Relaxed structures: Al7As2Sb5

In Al7As2Sb5, every Al atom was replaced by B or In. Each began in the structure of Al7As2Sb5, and the atoms and the lattice relaxed within its symmetry.

Al7As2Sb5 (R3m), relaxed in r2SCAN-L (VASP):
{"group": "R3m", "cell": {"a": 4.263, "c": 73.195}, "sites": [["Al", "3a", 0, 0, 0.1445], ["Al", "3a", 0, 0, 0.2866], ["Al", "3a", 0, 0, 0.4285], ["Al", "3a", 0, 0, 0.5707], ["Al", "3a", 0, 0, 0.7126], ["Al", "3a", 0, 0, 0.8605], ["Al", "3a", 0, 0, 0.9968], ["As", "3a", 0, 0, 0.3203], ["As", "3a", 0, 0, 0.8942], ["Sb", "3a", 0, 0, 0.0332], ["Sb", "3a", 0, 0, 0.1809], ["Sb", "3a", 0, 0, 0.4649], ["Sb", "3a", 0, 0, 0.6071], ["Sb", "3a", 0, 0, 0.749]]}

Al7As2Sb5 (R3m), relaxed in HISS+SOC (our DFT code):
{"group": "R3m", "cell": {"a": 4.247, "c": 72.971}, "sites": [["Al", "3a", 0, 0, 0.1445], ["Al", "3a", 0, 0, 0.2866], ["Al", "3a", 0, 0, 0.4286], ["Al", "3a", 0, 0, 0.5707], ["Al", "3a", 0, 0, 0.7127], ["Al", "3a", 0, 0, 0.8604], ["Al", "3a", 0, 0, 0.9968], ["As", "3a", 0, 0, 0.3203], ["As", "3a", 0, 0, 0.8941], ["Sb", "3a", 0, 0, 0.0332], ["Sb", "3a", 0, 0, 0.1809], ["Sb", "3a", 0, 0, 0.465], ["Sb", "3a", 0, 0, 0.607], ["Sb", "3a", 0, 0, 0.7491]]}

B7As2Sb5 (R3m), relaxed in PBEsol (our DFT code):
{"group": "R3m", "cell": {"a": 3.608, "c": 61.856}, "sites": [["As", "3a", 0, 0, 0.3199], ["As", "3a", 0, 0, 0.8935], ["B", "3a", 0, 0, 0.1444], ["B", "3a", 0, 0, 0.2866], ["B", "3a", 0, 0, 0.4287], ["B", "3a", 0, 0, 0.5706], ["B", "3a", 0, 0, 0.713], ["B", "3a", 0, 0, 0.8602], ["B", "3a", 0, 0, 0.997], ["Sb", "3a", 0, 0, 0.0337], ["Sb", "3a", 0, 0, 0.1808], ["Sb", "3a", 0, 0, 0.4651], ["Sb", "3a", 0, 0, 0.6072], ["Sb", "3a", 0, 0, 0.7494]]}

B7As2Sb5 (R3m), relaxed in HSE06 (our DFT code):
{"group": "R3m", "cell": {"a": 3.611, "c": 61.924}, "sites": [["As", "3a", 0, 0, 0.3199], ["As", "3a", 0, 0, 0.8934], ["B", "3a", 0, 0, 0.1444], ["B", "3a", 0, 0, 0.2866], ["B", "3a", 0, 0, 0.4287], ["B", "3a", 0, 0, 0.5706], ["B", "3a", 0, 0, 0.713], ["B", "3a", 0, 0, 0.8601], ["B", "3a", 0, 0, 0.997], ["Sb", "3a", 0, 0, 0.0337], ["Sb", "3a", 0, 0, 0.1808], ["Sb", "3a", 0, 0, 0.4651], ["Sb", "3a", 0, 0, 0.6073], ["Sb", "3a", 0, 0, 0.7494]]}

In7As2Sb5 (R3m), relaxed in HISS+SOC (our DFT code):
{"group": "R3m", "cell": {"a": 4.509, "c": 77.432}, "sites": [["As", "3a", 0, 0, 0.3205], ["As", "3a", 0, 0, 0.894], ["In", "3a", 0, 0, 0.1444], ["In", "3a", 0, 0, 0.2865], ["In", "3a", 0, 0, 0.4286], ["In", "3a", 0, 0, 0.5707], ["In", "3a", 0, 0, 0.7129], ["In", "3a", 0, 0, 0.86], ["In", "3a", 0, 0, 0.9971], ["Sb", "3a", 0, 0, 0.0335], ["Sb", "3a", 0, 0, 0.1806], ["Sb", "3a", 0, 0, 0.4649], ["Sb", "3a", 0, 0, 0.6071], ["Sb", "3a", 0, 0, 0.7492]]}

In7As2Sb5 (R3m), relaxed in HSE06 (our DFT code):
{"group": "R3m", "cell": {"a": 4.543, "c": 77.945}, "sites": [["As", "3a", 0, 0, 0.3205], ["As", "3a", 0, 0, 0.894], ["In", "3a", 0, 0, 0.1443], ["In", "3a", 0, 0, 0.2865], ["In", "3a", 0, 0, 0.4286], ["In", "3a", 0, 0, 0.5707], ["In", "3a", 0, 0, 0.7129], ["In", "3a", 0, 0, 0.86], ["In", "3a", 0, 0, 0.9971], ["Sb", "3a", 0, 0, 0.0336], ["Sb", "3a", 0, 0, 0.1806], ["Sb", "3a", 0, 0, 0.4649], ["Sb", "3a", 0, 0, 0.6071], ["Sb", "3a", 0, 0, 0.7492]]}
